Computed properties of HfNbMo2Co4Si4 (Pm)

HfNbMo2Co4Si4 was modelled from TiMoCo2Si2 (Pmn21; itself made from VCoSi by substitution) by replacing Ti by Nb, then replacing 50% of the Nb by Hf in an ordered pattern.

Method
VASP relaxed the cell in PBE, with PBE PAW potentials (Si, Co, Nb_sv, Mo_sv, Hf_pv), a 450 eV cutoff, Gaussian smearing of 0.1 eV. That geometry also served for r2SCAN (VASP). A copy was also relaxed with the machine-learned potential SevenNet-l3i5.

Computing times, on virtual CPUs of a shared server
Method | k-points | One run
PBE (VASP) | 8×5×4 | 2.4 min on 4 CPUs
r2SCAN (VASP) | 8×5×4 | 12 min on 4 CPUs
SevenNet-l3i5 | n/a | under 1 s on 1 CPU
One run is the wall time to compute the 12-atom cell from scratch, at fixed geometry with those k-points, plus any analysis of its bands, orbitals and charges, which differs between methods.

The density of states is a broadened average over interpolated bands, and can be 20% or more from the value at the Fermi level itself. The properties listed below are for a state with no moment on Co. The k-mesh alone can make changes of about 3% in the density of states, so its trend here is hardly resolved. A review of the runs doubts the density of states, as the average over energy may be far from the value at the Fermi level itself, and can even change the other way.

Structure
data_HfNbMo2Co4Si4
_symmetry_space_group_name_H-M 'Pm'
_symmetry_Int_Tables_number 6
_cell_length_a 6.205
_cell_length_b 3.632
_cell_length_c 7.041
_cell_angle_alpha 90
_cell_angle_beta 90.37
_cell_angle_gamma 90
loop_
_atom_site_label
_atom_site_fract_x
_atom_site_fract_y
_atom_site_fract_z
Si1 0.9618 0.5 0.3838
Si2 0.4869 0.5 0.1179
Si3 0.5191 0 0.6249
Si4 0.0326 0 0.8803
Hf1 0.2684 0 0.3189
Nb1 0.732 0.5 0.8205
Co1 0.1131 0.5 0.0627
Co2 0.6006 0.5 0.4392
Co3 0.8859 0 0.5636
Co4 0.3994 0 0.9384
Mo1 0.7773 0 0.1723
Mo2 0.223 0.5 0.6775

Properties
Method | Formation energy (eV/atom) | Volume per atom (Å³) | Bulk modulus (GPa) | Density of states within 0.4 eV of E_F (states/eV per atom)
PBE | −0.658 | 13.22 | n/a | 0.64
SevenNet-l3i5 | −0.696 | 13.24 | 210 | n/a
r2SCAN | n/a | n/a | n/a | 0.56

It has no band gap in PBE, and the states at the Fermi level are mainly Co d and Mo d.

Stability
At 0 K, SevenNet-l3i5 finds no imaginary vibration in a supercell of 24 atoms.